Relaxed structures: AgCu9

Films of AgCu9 with (110) faces were cut to different thicknesses. Each has the bulk's composition, and bare surfaces. Indices refer to the conventional cell of the ordered crystal (Pmmm). On the cubic axes of the simpler crystal in which Cu and Ag aren't told apart, (110) is of the type {111}. The in-plane lattice was held at the bulk's, and all atoms relaxed.

AgCu9 (Pmmm), relaxed in PBEsol:
{"group": "Pmmm", "cell": {"a": 2.574, "b": 3.564, "c": 12.964}, "sites": [["Ag", "1h", 0.5, 0.5, 0.5], ["Cu", "1a", 0, 0, 0], ["Cu", "2q", 0, 0, 0.1928], ["Cu", "2q", 0, 0, 0.3846], ["Cu", "2t", 0.5, 0.5, 0.0965], ["Cu", "2t", 0.5, 0.5, 0.2898]]}

AgCu9 (Pmmm), relaxed in r2SCAN+rVV10:
{"group": "Pmmm", "cell": {"a": 2.573, "b": 3.559, "c": 12.991}, "sites": [["Ag", "1h", 0.5, 0.5, 0.5], ["Cu", "1a", 0, 0, 0], ["Cu", "2q", 0, 0, 0.1923], ["Cu", "2q", 0, 0, 0.3836], ["Cu", "2t", 0.5, 0.5, 0.0963], ["Cu", "2t", 0.5, 0.5, 0.2892]]}

The (110) surface of AgCu9 (Pmmm), 4.2 Å film, relaxed in r2SCAN:
20
Lattice="13.067 0 0 0 4.4092 0 0 0 15.0865" pbc="T T F"
Ag 6.533 0.715 6.32
Cu 1.267 0.678 6.541
Cu 3.799 0.684 6.533
Cu 9.268 0.684 6.533
Cu 11.8 0.678 6.541
Cu 0 2.88 6.538
Cu 2.542 2.887 6.541
Cu 10.525 2.887 6.541
Cu 5.076 2.908 6.568
Cu 7.991 2.908 6.568
Cu 0 1.404 8.549
Cu 2.542 1.398 8.546
Cu 5.076 1.376 8.518
Cu 7.991 1.376 8.518
Cu 10.525 1.398 8.546
Cu 1.267 3.606 8.546
Cu 11.8 3.606 8.546
Cu 3.799 3.6 8.553
Cu 9.268 3.6 8.553
Ag 6.533 3.569 8.766

The (110) surface of AgCu9 (Pmmm), 4.2 Å film, relaxed in PBEsol:
20
Lattice="12.9643 0 0 0 4.396 0 0 0 15.0865" pbc="T T F"
Ag 6.482 0.707 6.333
Cu 1.261 0.674 6.542
Cu 3.782 0.679 6.536
Cu 9.183 0.679 6.536
Cu 11.704 0.674 6.542
Cu 0 2.87 6.539
Cu 2.53 2.875 6.542
Cu 10.434 2.875 6.542
Cu 5.056 2.895 6.565
Cu 7.909 2.895 6.565
Cu 0 1.402 8.548
Cu 2.53 1.396 8.545
Cu 5.056 1.376 8.521
Cu 7.909 1.376 8.521
Cu 10.434 1.396 8.545
Cu 1.261 3.597 8.544
Cu 11.704 3.597 8.544
Cu 3.782 3.592 8.55
Cu 9.183 3.592 8.55
Ag 6.482 3.565 8.753

The (110) surface of AgCu9 (Pmmm), 6.3 Å film, relaxed in r2SCAN:
30
Lattice="13.067 0 0 0 4.4092 0 0 0 17.173" pbc="T T F"
Ag 6.533 0.73 6.29
Cu 5.033 2.883 6.522
Cu 8.034 2.883 6.522
Cu 1.266 0.658 6.554
Cu 3.798 0.669 6.556
Cu 9.269 0.669 6.556
Cu 11.801 0.658 6.554
Cu 0 2.86 6.556
Cu 2.528 2.867 6.552
Cu 10.539 2.867 6.552
Cu 0 1.386 8.586
Cu 2.54 1.386 8.586
Cu 5.09 1.386 8.586
Cu 7.977 1.386 8.586
Cu 10.527 1.386 8.586
Cu 1.269 3.591 8.586
Cu 3.808 3.591 8.586
Ag 6.533 3.591 8.586
Cu 9.259 3.591 8.586
Cu 11.798 3.591 8.586
Cu 1.266 2.115 10.619
Cu 3.798 2.103 10.617
Cu 9.269 2.103 10.617
Cu 11.801 2.115 10.619
Cu 0 4.322 10.617
Cu 2.528 4.314 10.621
Cu 10.539 4.314 10.621
Cu 5.033 4.299 10.651
Cu 8.034 4.299 10.651
Ag 6.533 2.043 10.883

The (110) surface of AgCu9 (Pmmm), 6.3 Å film, relaxed in PBEsol:
30
Lattice="12.9643 0 0 0 4.396 0 0 0 17.173" pbc="T T F"
Ag 6.482 0.719 6.309
Cu 5.015 2.871 6.525
Cu 7.949 2.871 6.525
Cu 1.261 0.654 6.56
Cu 3.78 0.665 6.561
Cu 9.185 0.665 6.561
Cu 11.704 0.654 6.56
Cu 0 2.85 6.561
Cu 2.517 2.856 6.557
Cu 10.447 2.856 6.557
Cu 0 1.382 8.586
Cu 2.528 1.382 8.586
Cu 5.066 1.382 8.586
Cu 7.898 1.382 8.586
Cu 10.436 1.382 8.586
Cu 1.263 3.58 8.586
Cu 3.788 3.58 8.586
Ag 6.482 3.58 8.586
Cu 9.176 3.58 8.586
Cu 11.701 3.58 8.586
Cu 1.261 2.111 10.613
Cu 3.78 2.1 10.612
Cu 9.185 2.1 10.612
Cu 11.704 2.111 10.613
Cu 0 4.311 10.612
Cu 2.517 4.304 10.616
Cu 5.015 4.289 10.648
Cu 7.949 4.289 10.648
Cu 10.447 4.304 10.616
Ag 6.482 2.046 10.864

The (110) surface of AgCu9 (Pmmm), 8.3 Å film, relaxed in r2SCAN:
40
Lattice="13.067 0 0 0 4.4092 0 0 0 19.2595" pbc="T T F"
Ag 6.533 0.766 6.259
Cu 5.014 2.906 6.508
Cu 8.053 2.906 6.508
Cu 1.265 0.667 6.576
Cu 3.788 0.682 6.554
Cu 9.279 0.682 6.554
Cu 11.802 0.667 6.576
Cu 0 2.869 6.577
Cu 2.526 2.879 6.575
Cu 10.541 2.879 6.575
Ag 6.533 3.638 8.537
Cu 0 1.383 8.608
Cu 2.539 1.387 8.606
Cu 5.067 1.403 8.558
Cu 8 1.403 8.558
Cu 10.528 1.387 8.606
Cu 1.27 3.589 8.608
Cu 3.814 3.601 8.607
Cu 9.253 3.601 8.607
Cu 11.797 3.589 8.608
Ag 6.533 2.032 10.722
Cu 1.27 2.082 10.651
Cu 3.814 2.07 10.653
Cu 9.253 2.07 10.653
Cu 11.797 2.082 10.651
Cu 0 4.287 10.652
Cu 2.539 4.283 10.653
Cu 5.067 4.267 10.702
Cu 8 4.267 10.702
Cu 10.528 4.283 10.653
Cu 1.265 0.594 12.683
Cu 3.788 0.579 12.706
Cu 9.279 0.579 12.706
Cu 11.802 0.594 12.683
Cu 0 2.801 12.682
Cu 2.526 2.791 12.684
Cu 10.541 2.791 12.684
Cu 5.014 2.765 12.752
Cu 8.053 2.765 12.752
Ag 6.533 0.495 13

The (110) surface of AgCu9 (Pmmm), 8.3 Å film, relaxed in PBEsol:
40
Lattice="12.9643 0 0 0 4.396 0 0 0 19.2595" pbc="T T F"
Ag 6.482 0.75 6.283
Cu 4.999 2.891 6.513
Cu 7.965 2.891 6.513
Cu 1.259 0.659 6.584
Cu 3.77 0.675 6.561
Cu 9.195 0.675 6.561
Cu 11.705 0.659 6.584
Cu 0 2.854 6.585
Cu 2.515 2.864 6.583
Cu 10.45 2.864 6.583
Ag 6.482 3.622 8.545
Cu 0 1.376 8.611
Cu 2.527 1.38 8.609
Cu 5.044 1.396 8.56
Cu 7.92 1.396 8.56
Cu 10.437 1.38 8.609
Cu 1.264 3.575 8.611
Cu 3.793 3.587 8.609
Cu 9.172 3.587 8.609
Cu 11.7 3.575 8.611
Cu 1.264 2.079 10.649
Cu 11.7 2.079 10.649
Cu 0 4.278 10.649
Ag 6.482 2.031 10.714
Cu 3.793 2.067 10.651
Cu 9.172 2.067 10.651
Cu 2.527 4.274 10.65
Cu 5.044 4.257 10.699
Cu 7.92 4.257 10.699
Cu 10.437 4.274 10.65
Cu 1.259 0.599 12.676
Cu 3.77 0.583 12.699
Cu 9.195 0.583 12.699
Cu 11.705 0.599 12.676
Cu 0 2.799 12.675
Cu 2.515 2.789 12.677
Cu 4.999 2.762 12.747
Cu 7.965 2.762 12.747
Cu 10.45 2.789 12.677
Ag 6.482 0.507 12.977

The (110) surface of AgCu9 (Pmmm), 8.3 Å film, relaxed in r2SCAN+rVV10:
40
Lattice="12.9913 0 0 0 4.3917 0 0 0 19.2595" pbc="T T F"
Ag 6.496 0.757 6.266
Cu 4.996 2.893 6.512
Cu 7.995 2.893 6.512
Cu 1.259 0.663 6.582
Cu 3.77 0.678 6.56
Cu 9.221 0.678 6.56
Cu 11.732 0.663 6.582
Cu 0 2.856 6.584
Cu 2.515 2.866 6.582
Cu 10.476 2.866 6.582
Ag 6.496 3.624 8.542
Cu 0 1.377 8.611
Cu 2.527 1.381 8.609
Cu 5.044 1.398 8.56
Cu 7.948 1.398 8.56
Cu 10.464 1.381 8.609
Cu 1.264 3.574 8.611
Cu 3.795 3.586 8.609
Cu 9.197 3.586 8.609
Cu 11.727 3.574 8.611
Cu 1.264 2.074 10.649
Cu 11.727 2.074 10.649
Cu 0 4.271 10.649
Ag 6.496 2.024 10.717
Cu 3.795 2.062 10.65
Cu 9.197 2.062 10.65
Cu 5.044 4.25 10.7
Cu 7.948 4.25 10.7
Cu 2.527 4.267 10.65
Cu 10.464 4.267 10.65
Cu 1.259 0.593 12.677
Cu 3.77 0.578 12.7
Cu 9.221 0.578 12.7
Cu 11.732 0.593 12.677
Cu 0 2.792 12.676
Cu 2.515 2.782 12.678
Cu 4.996 2.755 12.747
Cu 7.995 2.755 12.747
Cu 10.476 2.782 12.678
Ag 6.496 0.499 12.994
